Computed properties of Ba2La2AgAuSe2Te4 (Amm2)

This crystal was derived from SrYAuSeTe2 (Cmcm) by replacing 50% of the Au by Ag in an ordered pattern, then replacing Sr by Ba, then replacing Y by La.

The geometry is from PBEsol (our DFT code, 420 eV cutoff) under symmetry constraints. Single-point runs followed with the hybrid HSE06 (our DFT code) and r2SCAN (VASP). Values from the machine-learned potential PET-OMAD-S follow a separate relaxation.

Computing times, on virtual CPUs of a shared AMD EPYC server
Method | k-points | One run
PBEsol (our DFT code) | 8×8×3 | 3 min on 1 CPU
r2SCAN (VASP) | 8×8×3 | not given
HSE06 (our DFT code) | 4×4×2 | 78 s on 4 CPUs
PET-OMAD-S | n/a | under 1 s on 1 CPU
One run is the wall time to compute the 12-atom cell from scratch, at fixed geometry with those k-points, plus any analysis of its bands, orbitals and charges, which differs between methods.

Spin-orbit coupling is left out of the properties listed below, though the crystal holds Te.

data_Ba2La2AgAuSe2Te4
_symmetry_space_group_name_H-M 'Amm2'
_symmetry_Int_Tables_number 38
_cell_length_a 11.123
_cell_length_b 4.474
_cell_length_c 14.723
_cell_angle_alpha 90
_cell_angle_beta 90
_cell_angle_gamma 90
loop_
_atom_site_label
_atom_site_fract_x
_atom_site_fract_y
_atom_site_fract_z
Se1 0.5 0 0.9263
Se2 0 0 0.0746
Ba1 0.5 0 0.2661
Ba2 0 0 0.7338
La1 0.2475 0 0.0001
Te1 0.1887 0 0.3514
Te2 0.3097 0 0.6487
Ag1 0.5 0 0.5272
Au1 0 0 0.4717

Property | Method and value
Band gap (eV) | PBEsol gives 0.86, HSE06 gives 1.45, r2SCAN gives 1.18
Formation energy (eV/atom) | PBEsol gives −1.419, PET-OMAD-S gives −1.361
Volume per atom (Å³) | PBEsol gives 30.53, PET-OMAD-S gives 30.70
Bulk modulus (GPa) | PBEsol gives 43, PET-OMAD-S gives 39
Harmonic-mean electron mass (m_e) | PBEsol gives 0.831, r2SCAN gives 0.696
Harmonic-mean hole mass (m_e) | PBEsol gives 0.32, r2SCAN gives 0.36
Shear modulus (GPa) | PBEsol gives 24, PET-OMAD-S gives 21

In PBEsol the gap is indirect.

At 0 K, PET-OMAD-S finds no imaginary vibration in a supercell of 48 atoms.